Magnetic moments of Co2Hg3Cd (Cmmm)

The starting structure is that of CaNi2Ga3 (Cmcm), with Ni replaced by Co, Ga replaced by Hg, and Ca replaced by Cd.

Method
VASP relaxed the atoms and the lattice in PBE, with PBE PAW potentials (Co, Cd, Hg), a 520 eV cutoff, Gaussian smearing of 0.1 eV and 5×3×3 k-points along the computed cell's own vectors. The spins are collinear and spin–orbit coupling is left out, so no moment has an orbital part. An atom's moment is the part within a sphere round it, so the atoms' moments needn't add up to the cell's. In a test, such moments on V to Ni lay typically 0.2 to 0.4 μB from measured ordered moments. In a test, a search of spin orders like the one below ended with antiparallel spins for three in four known antiferromagnets, and with parallel ones for seven in eight ferromagnets.

Computing times, on virtual CPUs of a shared Intel Xeon server
Method | k-points | Work | Runs | Total CPU time
PBE (VASP) | 5×3×3 | 1 cell of 24 atoms, relaxed | 11 | 4.7 h
A total includes any relaxation, mostly from another method's geometry, and further runs for band edges, spin states, other properties or references, whose cells and meshes can differ.

The atoms moved far, or the cell changed much in shape, as it relaxed. So its bonds may not be those of the starting structure. The PBE formation energy is against the pure elements, each relaxed by the same method, and has no fitted corrections. In a test on known compounds, such values lay typically 0.05 eV per atom from measured enthalpies, and over 0.18 in one case of ten.

Structure
The crystal is orthorhombic (Cmmm). Its 24-atom cell in extended XYZ format, in Å:
24
Lattice="0 0 5.7263 0 -9.2432 0 9.2343 0 0" pbc="T T T"
Co 6.929 0 2.863
Co 6.929 0 0
Co 2.306 0 0
Co 2.306 0 2.863
Co 2.312 -4.622 2.863
Co 2.312 -4.622 0
Co 6.923 -4.622 0
Co 6.923 -4.622 2.863
Cd 4.617 0 4.295
Cd 4.617 0 1.432
Cd 0 -4.622 4.295
Cd 0 -4.622 1.432
Hg 6.926 -6.932 1.432
Hg 2.309 -6.932 1.432
Hg 2.309 -2.311 4.295
Hg 4.617 -4.622 1.432
Hg 4.617 -4.622 4.295
Hg 6.926 -2.311 4.295
Hg 2.309 -2.311 1.432
Hg 6.926 -2.311 1.432
Hg 6.926 -6.932 4.295
Hg 0 0 1.432
Hg 0 0 4.295
Hg 2.309 -6.932 4.295

Spin moments in μB, in the same order of atoms:
PBE: 1.16 1.16 −1.16 −1.16 −1.16 −1.16 1.16 1.16 0.00 0.00 0.00 0.00 −0.03 0.03 0.03 0.00 0.00 −0.03 0.03 −0.03 −0.03 0.00 0.00 0.03

Results
Property | Method and value
Net spin moment of the 24-atom cell | PBE gives 0.00 μB
Formation energy | PBE gives 0.260 eV/atom
Volume | PBE gives 20.37 Å³ per atom

In PBE the state given has antiparallel spins that cancel, and no gap or one of under 0.1 eV. Its spins started with sizes of 2.5 μB on Co. The cell was doubled to hold this order. The crystal was first relaxed from a start with parallel spins, and two other patterns of signs were then tried at that geometry. The lower lay 8 meV per atom of Co below the first state, so it was relaxed in its turn and is the one given. The first had parallel spins, with a net moment of 8.13 μB for this cell. So small a difference leaves the true order open. The relaxation kept the symmetry of the atoms and their starting spins. Any distortions of under 0.02 Å were then averaged out. The crystal started in the space group Cmcm and ended in Cmmm. That change may belong to this one state at 0 K, and need not be seen in a sample.

As the formation energy is positive, the crystal is unstable against its elements in this method.